Crystal record: VIr2 (I41/amd)

The starting structure is a calculated one, made by putting other elements into a structure from the Materials Project or the Crystallography Open Database and relaxing it with the learned potential PET-OMat.

We optimised the atoms and lattice with plane-wave r2SCAN in our DFT code, keeping the symmetry. We then ran v2-sregTM (VASP) on the result. For comparison we relaxed it with PBEsol (our DFT code) and the machine-learned potential PET-OMat-S.

Computing times, on virtual CPUs of a shared AMD EPYC server
Method | k-points | One run
r2SCAN (our DFT code) | 9×9×9 | 2.1 min on 2 CPUs
r2SCAN (VASP) | 9×9×9 | not given
PBEsol (our DFT code) | 9×9×9 | 93 s on 2 CPUs
v2-sregTM (VASP) | 9×9×9 | not given
r2SCAN+D3(BJ)-ATM (our DFT code) | 9×9×9 | 96 s on 2 CPUs
PET-OMat-S | n/a | under 1 s on 1 CPU
PBEsol+DMFT (w2dynamics) | 10×10×10 | not given
One run is the wall time to compute the 12-atom cell from scratch, at fixed geometry with those k-points, plus any analysis of its bands, orbitals and charges, which differs between methods. DMFT's k-points and times are for primitive cells, which can have fewer atoms, and one run covers its bands and all the iterations of its loop.

r2SCAN tends to overstate a metal's moments. v2-sregTM is a simplified and regularised form of Tao and Mo's meta-GGA. The density of states is a broadened average over interpolated bands, and can be 20% or more from the value at the Fermi level itself. The spins were started parallel, and another order may lie lower.

Tetragonal, I41/amd (No. 141, origin choice 1), with a = 3.786 Å, c = 23.146 Å
V 8e (0, 0, 0.0807)
Ir 8e (0, 0, 0.2499), 8e (0, 0, 0.4163)

At 0 K, PBEsol finds no imaginary vibration at the zone centre.

Property | r2SCAN | PBEsol | PET-OMat-S | v2-sregTM
Formation energy (eV/atom) | −0.533 | −0.481 | −0.485 | n/a
Spin moment per atom (μB) | 0.13 | 0.04 | n/a | 0.11
Volume per atom (Å³) | 13.82 | 13.63 | 14.09 | n/a
Bulk modulus (GPa) | n/a | 331 | 291 | n/a
Density of states within 0.4 eV of E_F (states/eV per atom) | 0.71 | 0.86 | n/a | 0.79
Shear modulus (GPa) | n/a | 175 | 148 | n/a
Debye temperature from elasticity (K) | n/a | 436 | 404 | n/a
Highest phonon at Γ (cm⁻¹) | n/a | 281 | 277 | n/a

It has no band gap in r2SCAN, and the states at the Fermi level are mainly V d and Ir d. Dynamical mean-field theory (PBEsol+DMFT in w2dynamics; U = 4.9 eV and J = 0.64 eV on V d) describes the paramagnet at 600 K. Such results depend on U and J. The paramagnet is a Fermi liquid. It has a mass enhancement of 1.2 and no large unscreened d moment.